Crystal record: Rh3Al5 (Cmm2)

This crystal was modelled from Ag3Al5 (Cmm2) by replacing Ag by Rh.

We optimised the atoms and lattice with plane-wave r2SCAN in our DFT code, keeping the symmetry. For comparison we relaxed it with PBEsol (our DFT code), the machine-learned potential PET-MAD-S 1.6 and SOGGA (VASP).

Computing times, on virtual CPUs of a shared AMD EPYC server
Method | k-points | One run
r2SCAN (our DFT code) | 8×8×6 | 45 s on 1 CPU
PBEsol (our DFT code) | 8×8×6 | 52 s on 1 CPU
SOGGA (VASP) | 8×8×6 | not given
revTPSS (VASP) | 8×8×6 | not given
HSE06 (our DFT code) | 7×7×5 | 44 s on 4 CPUs
PET-MAD-S 1.6 | n/a | under 1 s on 1 CPU
PBEsol+DMFT (w2dynamics) | 8×8×6 | not given
One run is the wall time to compute the 8-atom cell from scratch, at fixed geometry with those k-points, plus any analysis of its bands, orbitals and charges, which differs between methods. DMFT's k-points and times are for primitive cells, which can have fewer atoms, and one run covers its bands and all the iterations of its loop.

A machine-learned potential finds that this structure, once disturbed, distorts and gains at least 7 meV per atom. SOGGA is a GGA for solids, which keeps the gradient expansion to second order. The density of states is a broadened average over interpolated bands, and can be 20% or more from the value at the Fermi level itself.

The crystal is orthorhombic (Cmm2). Its primitive cell in POSCAR format:
Rh3Al5
1.0
2.8915 -3.585 0
2.8915 3.585 0
0 0 5.4541
Al Rh
5 3
Direct
0 0 0.4853
0.5 0.5 0.0434
0.5 0.5 0.5123
0 0.5 0.7817
0.5 0 0.7817
0 0 0.967
0 0.5 0.2969
0.5 0 0.2969

At 0 K, PBEsol finds it unstable, with imaginary vibration at the zone centre (down to 71i cm⁻¹).

Property | r2SCAN | PBEsol | PET-MAD-S 1.6 | SOGGA
Formation energy (eV/atom) | −0.717 | −0.664 | −0.740 | −0.647
Volume per atom (Å³) | 14.13 | 14.07 | 14.06 | 13.98
Density of states at E_F (states/eV per atom) | 0.39 | 0.42 | n/a | 0.43
Highest phonon at Γ (cm⁻¹) | n/a | 413 | 423 | n/a

It has no band gap in r2SCAN. It has none in HSE06 either. Dynamical mean-field theory (PBEsol+DMFT in w2dynamics; U = 4.5 eV and J = 0.67 eV on Rh d) describes the paramagnet at 600 K. Such results depend on U and J. The paramagnet is a Fermi liquid. It has a mass enhancement of 1.1 and no large unscreened d moment.